Relaxed structures: W2S3Se

The S and Se atoms of W2S3Se were arranged in different patterns on the sites that they share. All patterns used one cell of 12 atoms with 8 of these sites, and the atoms and the lattice relaxed.

W2S3Se (Pmn21), relaxed in r2SCAN+D3(BJ) (VASP):
{"group": "Pmn2_1", "cell": {"a": 3.201, "b": 5.539, "c": 12.602}, "sites": [["S", "2a", 0, 0.0811, 0.1205], ["S", "2a", 0, 0.0822, 0.8736], ["S", "2a", 0, 0.4171, 0.6179], ["Se", "2a", 0, 0.418, 0.3607], ["W", "2a", 0, 0.0818, 0.4965], ["W", "2a", 0, 0.4126, 0.9967]]}

W2S3Se (P21/m), relaxed in r2SCAN+D3(BJ) (VASP):
{"group": "P2_1/m", "cell": {"a": 5.539, "b": 3.201, "c": 12.627, "beta": 90.41}, "sites": [["S", "2e", 0.0857, 0.75, 0.1228], ["S", "2e", 0.4109, 0.75, 0.6333], ["S", "2e", 0.4147, 0.75, 0.8796], ["Se", "2e", 0.0905, 0.75, 0.3795], ["W", "2e", 0.0819, 0.75, 0.7559], ["W", "2e", 0.4237, 0.75, 0.2438]]}
